Relaxed structures: Mn2PdNi

The outermost plane of Mn on both faces of a (110) film of Mn2PdNi was replaced by V, Cr or Co. The film has 16 atoms in its cell. They relaxed, at the in-plane lattice that an earlier step gave it.

A (110) film of Mn2PdNi, about 8 Å thick (on the ordered crystal's own axes), spin-polarized, relaxed in PBEsol:
16
Lattice="6.382 0 0 0 4.0517 0 0 0 19.0938" pbc="T T F"
Mn 1.76 2.026 6.456
Mn 4.622 2.026 6.456
Pd 0 0 6.559
Ni 3.191 0 6.706
Mn 1.706 0 8.539
Mn 4.676 0 8.539
Pd 0 2.026 8.508
Ni 3.191 2.026 8.542
Pd 0 0 10.585
Ni 3.191 0 10.551
Mn 1.706 2.026 10.555
Mn 4.676 2.026 10.555
Ni 3.191 2.026 12.388
Pd 0 2.026 12.535
Mn 1.76 0 12.638
Mn 4.622 0 12.638

A (110) film of Mn2PdNi, about 8 Å thick (on the ordered crystal's own axes), with V for the outermost Mn, spin-polarized, relaxed in PBEsol:
16
Lattice="6.382 0 0 0 4.0517 0 0 0 19.182" pbc="T T F"
V 1.838 2.026 6.539
V 4.544 2.026 6.539
Pd 0 0 6.569
Ni 3.191 0 6.744
Pd 0 2.026 8.497
Mn 1.676 0 8.584
Mn 4.706 0 8.584
Ni 3.191 2.026 8.596
Ni 3.191 0 10.586
Mn 1.676 2.026 10.598
Mn 4.706 2.026 10.598
Pd 0 0 10.685
Ni 3.191 2.026 12.438
V 1.838 0 12.643
V 4.544 0 12.643
Pd 0 2.026 12.613

A (110) film of Mn2PdNi, about 8 Å thick (on the ordered crystal's own axes), with Cr for the outermost Mn, spin-polarized, relaxed in PBEsol:
16
Lattice="6.382 0 0 0 4.0517 0 0 0 19.182" pbc="T T F"
Cr 1.752 2.026 6.486
Cr 4.63 2.026 6.486
Pd 0 0 6.617
Ni 3.191 0 6.757
Mn 1.708 0 8.586
Mn 4.674 0 8.586
Pd 0 2.026 8.562
Ni 3.191 2.026 8.597
Pd 0 0 10.62
Ni 3.191 0 10.585
Mn 1.708 2.026 10.596
Mn 4.674 2.026 10.596
Ni 3.191 2.026 12.425
Pd 0 2.026 12.565
Cr 1.752 0 12.696
Cr 4.63 0 12.696

A (110) film of Mn2PdNi, about 8 Å thick (on the ordered crystal's own axes), with Co for the outermost Mn, spin-polarized, relaxed in PBEsol:
16
Lattice="6.382 0 0 0 4.0517 0 0 0 19.182" pbc="T T F"
Ni 3.191 0 6.496
Pd 0 0 6.594
Co 1.96 2.026 6.824
Co 4.422 2.026 6.824
Mn 1.716 0 8.465
Mn 4.666 0 8.465
Pd 0 2.026 8.527
Ni 3.191 2.026 8.802
Ni 3.191 0 10.38
Pd 0 0 10.655
Mn 1.716 2.026 10.717
Mn 4.666 2.026 10.717
Co 1.96 0 12.358
Co 4.422 0 12.358
Pd 0 2.026 12.588
Ni 3.191 2.026 12.686
